Relaxed structures: PtSbSe

Films of PtSbSe with (11-20) faces were cut to different thicknesses. Each has the bulk's composition, and bare surfaces. The in-plane lattice was held at the bulk's, and all atoms relaxed.

The (11-20) surface of PtSbSe (P3m1), 3.9 Å film, relaxed in r2SCAN:
6
Lattice="5.0017 0 0 0 6.7794 0 0 0 14.9419" pbc="T T F"
Se 1.524 5.085 6.345
Sb 3.323 1.695 6.686
Pt 0.09 0 7.471
Pt 0.09 3.39 7.471
Sb 3.323 5.085 8.256
Se 1.524 1.695 8.597

The (11-20) surface of PtSbSe (P3m1), 3.9 Å film, relaxed in PBEsol:
6
Lattice="4.9072 0 0 0 6.7227 0 0 0 14.9419" pbc="T T F"
Se 1.296 5.042 5.968
Sb 3.234 1.681 7.058
Pt 0.314 0 7.471
Pt 0.314 3.361 7.471
Sb 3.234 5.042 7.884
Se 1.296 1.681 8.974

The (11-20) surface of PtSbSe (P3m1), 7.8 Å film, relaxed in r2SCAN:
12
Lattice="5.0017 0 0 0 6.7794 0 0 0 18.8256" pbc="T T F"
Se 0.807 5.853 6.003
Sb 4.072 1.141 6.36
Pt 0.307 3.521 6.734
Sb 3.548 4.44 8.433
Se 1.237 2.1 8.483
Pt 4.906 6.672 8.493
Pt 4.906 3.282 10.332
Se 1.237 5.49 10.342
Sb 3.548 1.051 10.392
Pt 0.307 0.131 12.092
Sb 4.072 4.531 12.466
Se 0.807 2.464 12.822

The (11-20) surface of PtSbSe (P3m1), 7.8 Å film, relaxed in PBEsol:
12
Lattice="4.9072 0 0 0 6.7227 0 0 0 18.8256" pbc="T T F"
Se 0.829 5.825 6.074
Sb 3.931 1.163 6.404
Pt 0.29 3.508 6.743
Se 1.241 2.072 8.477
Sb 3.449 4.374 8.472
Pt 4.855 6.587 8.48
Pt 4.855 3.225 10.346
Se 1.241 5.434 10.348
Sb 3.449 1.013 10.353
Pt 0.29 0.147 12.083
Sb 3.931 4.525 12.422
Se 0.829 2.463 12.751

The (11-20) surface of PtSbSe (P3m1), 11.7 Å film, relaxed in r2SCAN:
18
Lattice="5.0017 0 0 0 6.7794 0 0 0 22.7093" pbc="T T F"
Se 0.769 5.881 5.945
Sb 4.057 1.188 6.332
Pt 0.279 3.562 6.701
Se 1.277 2.144 8.395
Pt 4.959 6.711 8.437
Sb 3.579 4.485 8.484
Se 1.277 5.593 10.334
Sb 3.635 1.02 10.39
Pt 4.985 3.314 10.356
Sb 3.635 4.41 12.319
Se 1.277 2.203 12.375
Pt 4.985 6.704 12.353
Sb 3.579 1.095 14.226
Pt 4.959 3.321 14.273
Se 1.277 5.533 14.314
Pt 0.279 0.172 16.008
Sb 4.057 4.577 16.377
Se 0.769 2.491 16.764

The (11-20) surface of PtSbSe (P3m1), 11.7 Å film, relaxed in PBEsol:
18
Lattice="4.9072 0 0 0 6.7227 0 0 0 22.7093" pbc="T T F"
Se 0.759 5.848 6.021
Sb 3.908 1.224 6.409
Pt 0.278 3.55 6.752
Se 1.293 2.107 8.422
Pt 4.892 6.633 8.445
Sb 3.461 4.439 8.527
Sb 3.551 1.001 10.395
Pt 0.017 3.275 10.357
Se 1.282 5.536 10.353
Sb 3.551 4.362 12.314
Se 1.282 2.175 12.356
Pt 0.017 6.636 12.352
Sb 3.461 1.078 14.183
Pt 4.892 3.272 14.264
Se 1.293 5.468 14.287
Pt 0.278 0.189 15.957
Sb 3.908 4.586 16.3
Se 0.759 2.487 16.689

The (11-20) surface of PtSbSe (P3m1), 15.5 Å film, relaxed in r2SCAN:
24
Lattice="5.0017 0 0 0 6.7794 0 0 0 26.593" pbc="T T F"
Se 0.71 5.904 5.881
Sb 4.007 1.223 6.307
Pt 0.242 3.597 6.657
Se 1.272 2.171 8.32
Pt 4.94 6.739 8.39
Sb 3.57 4.508 8.477
Pt 0.003 3.328 10.322
Se 1.282 5.613 10.273
Sb 3.663 1.048 10.388
Se 1.33 2.204 12.301
Sb 3.695 4.417 12.329
Pt 0.038 6.702 12.313
Sb 3.695 1.028 14.264
Pt 0.038 3.313 14.28
Se 1.33 5.593 14.292
Sb 3.663 4.438 16.205
Se 1.282 2.223 16.32
Pt 0.003 6.718 16.271
Sb 3.57 1.118 18.116
Pt 4.94 3.349 18.203
Se 1.272 5.561 18.273
Pt 0.242 0.208 19.936
Sb 4.007 4.613 20.285
Se 0.71 2.514 20.712

The (11-20) surface of PtSbSe (P3m1), 15.5 Å film, relaxed in PBEsol:
24
Lattice="4.9072 0 0 0 6.7227 0 0 0 26.593" pbc="T T F"
Se 0.686 5.87 5.986
Sb 3.843 1.279 6.416
Pt 0.25 3.584 6.741
Se 1.306 2.125 8.368
Pt 4.875 6.663 8.413
Sb 3.456 4.463 8.539
Pt 0.039 3.292 10.347
Se 1.279 5.562 10.319
Sb 3.578 1.033 10.409
Se 1.333 2.17 12.31
Sb 3.585 4.379 12.33
Pt 0.055 6.638 12.332
Sb 3.585 1.018 14.263
Pt 0.055 3.277 14.261
Se 1.333 5.531 14.283
Sb 3.578 4.395 16.184
Pt 0.039 6.654 16.246
Se 1.279 2.201 16.274
Sb 3.456 1.102 18.054
Pt 4.875 3.302 18.18
Se 1.306 5.486 18.225
Pt 0.25 0.223 19.852
Sb 3.843 4.64 20.177
Se 0.686 2.508 20.607
